Computed properties of MgCdHg3Te5 (Imm2)

The starting structure is that of MgHg4Te5 (I-4m2), with 1/4 of the Hg replaced by Cd in one ordered arrangement.

The geometry is from PBEsol (our DFT code, 420 eV cutoff) under symmetry constraints. Single-point runs followed with the hybrid HSE06+D3(BJ) (VASP). Values from the machine-learned potential PET-OMat-S follow a separate relaxation.

Computing times, on virtual CPUs of a shared Intel Xeon (Granite Rapids) server
Method | k-points | One run
PBEsol (our DFT code) | 5×5×5 | 4.3 min on 1 CPU
r2SCAN (our DFT code) | 5×5×5 | 2.9 min on 2 CPUs
HSE06+D3(BJ) (VASP) | 3×3×3 | not given
PET-OMat-S | n/a | under 1 s on 1 CPU
One run is the wall time to compute the 10-atom cell from scratch, at fixed geometry with those k-points, plus any analysis of its bands, orbitals and charges, which differs between methods.

Spin-orbit coupling is left out of the properties listed below, though the crystal holds Hg and Te.

The crystal is orthorhombic (Imm2). Its primitive cell in fractional coordinates:
a, b, c = 4.612, 4.612, 16.41 Å; α, β, γ = 98.08°, 81.92°, 90°
Mg 0.5001 0.4999 0.9998
Cd 0.6997 0.3003 0.6006
Te 0.7497 0.7503 0.5007
Te 0.1497 0.3503 0.7005
Te 0.5487 0.9513 0.9025
Te 0.9514 0.5486 0.0972
Te 0.3505 0.1495 0.2991
Hg 0.9007 0.0993 0.1985
Hg 0.3002 0.6998 0.3996
Hg 0.0993 0.9007 0.8013

Mg has 4 Te at 2.79 Å; Cd has 4 Te at 2.81 Å; Hg has 4 Te at 2.82 Å.

Property | PBEsol | HSE06+D3(BJ) | PET-OMat-S
Band gap (eV) | 0.02 | 0.79 | n/a
Formation energy (eV/atom) | −0.319 | n/a | −0.358
Volume per atom (Å³) | 34.21 | n/a | 36.33
Bulk modulus (GPa) | 40 | n/a | 33
Shear modulus (GPa) | 13 | n/a | 13
Debye temperature from elasticity (K) | 145 | n/a | 147

The PBEsol gap is so narrow that the bands may be crossed or inverted.

At 0 K, PBEsol finds no imaginary vibration at the zone centre.